Computed properties of ZnIrF6 (P-31c)

The starting structure is a calculated one from the Alexandria database (agm005746640).

We optimised the atoms and lattice with plane-wave PBEsol in our DFT code, keeping the symmetry. We then ran MVS (VASP) on the result. For comparison we relaxed it with the machine-learned potential SevenNet-0.

Computing times, on virtual CPUs of a shared AMD EPYC server
Method | k-points | One run
PBEsol (our DFT code) | 8×8×4 | 62 s on 1 CPU
MVS (VASP) | 8×8×4 | not given
r2SCAN (our DFT code) | 8×8×4 | 66 s on 1 CPU
HSE06 (our DFT code) | 8×8×4 | 68 s on 16 CPUs
HISS (our DFT code) | 8×8×4 | 68 s on 16 CPUs
HSE06 (VASP) | 4×4×2 | not given
SevenNet-0 | n/a | under 1 s on 1 CPU
One run is the wall time to compute the 16-atom cell from scratch, at fixed geometry with those k-points, plus any analysis of its bands, orbitals and charges, which differs between methods.

Spin-orbit coupling is left out of the properties listed below, though the crystal holds Ir. MVS is the meta-GGA “made very simple”, a forerunner of SCAN. The density of states is a broadened average over interpolated bands, and can be 20% or more from the value at the Fermi level itself. Bulk ZnIrF6 was computed with parallel spins. At its relaxed geometry under PBEsol, one antiparallel start ends about 25 meV per magnetic atom higher, and no other order was tried.

data_ZnIrF6
_symmetry_space_group_name_H-M 'P-31c'
_symmetry_Int_Tables_number 163
_cell_length_a 4.95
_cell_length_b 4.95
_cell_length_c 9.288
_cell_angle_alpha 90
_cell_angle_beta 90
_cell_angle_gamma 120
loop_
_atom_site_label
_atom_site_fract_x
_atom_site_fract_y
_atom_site_fract_z
F1 0.0122 0.3245 0.1223
Zn1 0.3333 0.6667 0.25
Ir1 0 0 0

Property | Method and value
Band gap (eV) | PBEsol gives 0.00, MVS gives 0.62
Formation energy (eV/atom) | PBEsol gives −1.746, SevenNet-0 gives −1.737
Spin moment per atom (μB) | PBEsol gives 0.12, MVS gives 0.12
Volume per atom (Å³) | PBEsol gives 12.32, SevenNet-0 gives 13.04
Bulk modulus (GPa) | PBEsol gives 43, SevenNet-0 gives 30
Density of states within 0.4 eV of E_F (states/eV per atom) | PBEsol gives 0.61

It has no band gap in PBEsol, and the states at the Fermi level are mainly Ir d and F p.

At 0 K, PBEsol finds no imaginary vibration at the zone centre.